Relaxed structures: Sc3In3Sb2Te4

In Sc3In3Sb2Te4, every Te atom was replaced by S or Se. Each began in the structure of Sc3In3Sb2Te4, and the atoms and the lattice relaxed within its symmetry.

Sc3In3Sb2S4 (P-1), unstable to distortion according to a learned potential, relaxed in PBEsol (VASP):
{"group": "P-1", "cell": {"a": 6.621, "b": 6.709, "c": 7.2, "alpha": 101.24, "beta": 111.62, "gamma": 100.66}, "sites": [["In", "1b", 0, 0, 0.5], ["In", "2i", 0.1266, 0.5006, 0.3553], ["S", "2i", 0.1086, 0.252, 0.9674], ["S", "2i", 0.3285, 0.7633, 0.8362], ["Sb", "2i", 0.4249, 0.2366, 0.5759], ["Sc", "1e", 0.5, 0.5, 0], ["Sc", "2i", 0.3022, 0.9994, 0.1315]]}

Sc3In3Sb2Se4 (P-1), relaxed in PBEsol (VASP):
{"group": "P-1", "cell": {"a": 6.843, "b": 7.005, "c": 7.293, "alpha": 100.46, "beta": 114.01, "gamma": 100.65}, "sites": [["In", "1b", 0, 0, 0.5], ["In", "2i", 0.1538, 0.4964, 0.3585], ["Sb", "2i", 0.4219, 0.2366, 0.5847], ["Sc", "1e", 0.5, 0.5, 0], ["Sc", "2i", 0.3106, 0.9986, 0.1474], ["Se", "2i", 0.1056, 0.2474, 0.9538], ["Se", "2i", 0.3093, 0.7635, 0.8189]]}

Sc3In3Sb2Se4 (P-1), held on the lattice of Sc3In3Sb2Te4, relaxed in r2SCAN (VASP):
{"group": "P-1", "cell": {"a": 7.391, "b": 7.481, "c": 7.643, "alpha": 99.71, "beta": 117.2, "gamma": 101.31}, "sites": [["In", "1b", 0, 0, 0.5], ["In", "2i", 0.176, 0.4846, 0.3394], ["Sb", "2i", 0.4072, 0.2232, 0.5831], ["Sc", "1e", 0.5, 0.5, 0], ["Sc", "2i", 0.3304, 0.0074, 0.1451], ["Se", "2i", 0.1146, 0.2304, 0.9505], ["Se", "2i", 0.3119, 0.758, 0.8276]]}

Sc3In3Sb2Se4 (P-1), held on the lattice of Sc3In3Sb2Te4, relaxed in PBEsol (VASP):
{"group": "P-1", "cell": {"a": 7.303, "b": 7.318, "c": 7.482, "alpha": 99.43, "beta": 117.07, "gamma": 100.89}, "sites": [["In", "1b", 0, 0, 0.5], ["In", "2i", 0.1743, 0.4921, 0.3466], ["Sb", "2i", 0.4126, 0.2262, 0.5823], ["Sc", "1e", 0.5, 0.5, 0], ["Sc", "2i", 0.3224, 0.0043, 0.1417], ["Se", "2i", 0.1101, 0.2362, 0.948], ["Se", "2i", 0.3099, 0.7594, 0.82]]}
